Relaxed structures: ZrSnS4

In ZrSnS4, one Sn atom in 4 was replaced by Al, Ga or In. All runs used one cell of 24 atoms, in which the atoms and the lattice relaxed.

ZrSnS4 (P3m1), relaxed in r2SCAN+D3(BJ) (VASP):
{"group": "P3m1", "cell": {"a": 3.665, "c": 11.848}, "sites": [["S", "1a", 0, 0, 0.2484], ["S", "1b", "1/3", "2/3", 0.7466], ["S", "1c", "2/3", "1/3", 0.0047], ["S", "1c", "2/3", "1/3", 0.5003], ["Sn", "1a", 0, 0, 0.6235], ["Zr", "1b", "1/3", "2/3", 0.1266]]}

Al substituting for Sn in ZrSnS4 (P3m1), 1 in 4, spin-polarized, relaxed in r2SCAN+D3(BJ) (VASP):
{"group": "P3m1", "cell": {"a": 7.29, "c": 11.531}, "sites": [["Al", "1a", 0, 0, 0.6238], ["S", "1a", 0, 0, 0.2526], ["S", "1b", "1/3", "2/3", 0.0011], ["S", "1b", "1/3", "2/3", 0.4959], ["S", "1c", "2/3", "1/3", 0.7507], ["S", "3d", 0.1604, 0.3208, 0.7441], ["S", "3d", 0.3204, 0.1602, 0.5027], ["S", "3d", 0.3324, 0.1662, 0.0008], ["S", "3d", 0.5004, 0.0008, 0.2521], ["Sn", "3d", 0.0001, 0.5, 0.6236], ["Zr", "1c", "2/3", "1/3", 0.1261], ["Zr", "3d", 0.1668, 0.3335, 0.1267]]}

Al substituting for Sn in ZrSnS4 (P3m1), 1 in 4, spin-polarized, relaxed in PBE+D3(BJ) (GPAW):
{"group": "P3m1", "cell": {"a": 7.247, "c": 11.319}, "sites": [["Al", "1a", 0, 0, 0.6236], ["S", "1a", 0, 0, 0.2558], ["S", "1b", "1/3", "2/3", 0.4914], ["S", "1b", "1/3", "2/3", 0.9979], ["S", "1c", "2/3", "1/3", 0.7551], ["S", "3d", 0.1598, 0.3197, 0.7483], ["S", "3d", 0.3195, 0.1597, 0.4982], ["S", "3d", 0.3324, 0.1662, 0.9976], ["S", "3d", 0.5004, 0.0009, 0.2554], ["Sn", "3d", 0.0001, 0.5, 0.6237], ["Zr", "1c", "2/3", "1/3", 0.1263], ["Zr", "3d", 0.1668, 0.3336, 0.1268]]}

Ga substituting for Sn in ZrSnS4 (P3m1), 1 in 4, spin-polarized, relaxed in r2SCAN+D3(BJ) (VASP):
{"group": "P3m1", "cell": {"a": 7.291, "c": 11.593}, "sites": [["Ga", "1a", 0, 0, 0.6242], ["S", "1a", 0, 0, 0.2516], ["S", "1b", "1/3", "2/3", 0.0014], ["S", "1b", "1/3", "2/3", 0.4966], ["S", "1c", "2/3", "1/3", 0.7501], ["S", "3d", 0.1626, 0.3252, 0.7456], ["S", "3d", 0.3249, 0.1625, 0.5013], ["S", "3d", 0.333, 0.1665, 0.0015], ["S", "3d", 0.5002, 0.0004, 0.2515], ["Sn", "3d", 0.5, 0, 0.6235], ["Zr", "1c", "2/3", "1/3", 0.1263], ["Zr", "3d", 0.1667, 0.3334, 0.1266]]}

Ga substituting for Sn in ZrSnS4 (P3m1), 1 in 4, spin-polarized, relaxed in PBE+D3(BJ) (GPAW):
{"group": "P3m1", "cell": {"a": 7.254, "c": 11.349}, "sites": [["Ga", "1a", 0, 0, 0.6238], ["S", "1a", 0, 0, 0.2553], ["S", "1b", "1/3", "2/3", 0.4917], ["S", "1b", "1/3", "2/3", 0.9982], ["S", "1c", "2/3", "1/3", 0.755], ["S", "3d", 0.1625, 0.3251, 0.75], ["S", "3d", 0.325, 0.1625, 0.4965], ["S", "3d", 0.3326, 0.1663, 0.9981], ["S", "3d", 0.5004, 0.0008, 0.255], ["Sn", "3d", 0.5, 0, 0.6236], ["Zr", "1c", "2/3", "1/3", 0.1261], ["Zr", "3d", 0.1668, 0.3335, 0.1268]]}

In substituting for Sn in ZrSnS4 (P3m1), 1 in 4, spin-polarized, relaxed in r2SCAN+D3(BJ) (VASP):
{"group": "P3m1", "cell": {"a": 7.347, "c": 11.673}, "sites": [["In", "1a", 0, 0, 0.6238], ["S", "1a", 0, 0, 0.2498], ["S", "1b", "1/3", "2/3", 0.0038], ["S", "1b", "1/3", "2/3", 0.4977], ["S", "1c", "2/3", "1/3", 0.7494], ["S", "3d", 0.1701, 0.3402, 0.7488], ["S", "3d", 0.3329, 0.1665, 0.0031], ["S", "3d", 0.3399, 0.17, 0.4984], ["S", "3d", 0.5002, 0.0004, 0.2494], ["Sn", "3d", 0.5, 0, 0.6237], ["Zr", "1c", "2/3", "1/3", 0.1258], ["Zr", "3d", 0.1667, 0.3334, 0.1266]]}

In substituting for Sn in ZrSnS4 (P3m1), 1 in 4, spin-polarized, relaxed in PBE+D3(BJ) (GPAW):
{"group": "P3m1", "cell": {"a": 7.306, "c": 11.43}, "sites": [["In", "1a", 0, 0, 0.6237], ["S", "1a", 0, 0, 0.2534], ["S", "1b", "1/3", "2/3", 0.0005], ["S", "1b", "1/3", "2/3", 0.4929], ["S", "1c", "2/3", "1/3", 0.7538], ["S", "3d", 0.1698, 0.3396, 0.7533], ["S", "3d", 0.3329, 0.1664, 0.9997], ["S", "3d", 0.3395, 0.1697, 0.4937], ["S", "3d", 0.5003, 0.0005, 0.2529], ["Sn", "3d", 0, 0.5, 0.6236], ["Zr", "1c", "2/3", "1/3", 0.1258], ["Zr", "3d", 0.1667, 0.3334, 0.1267]]}
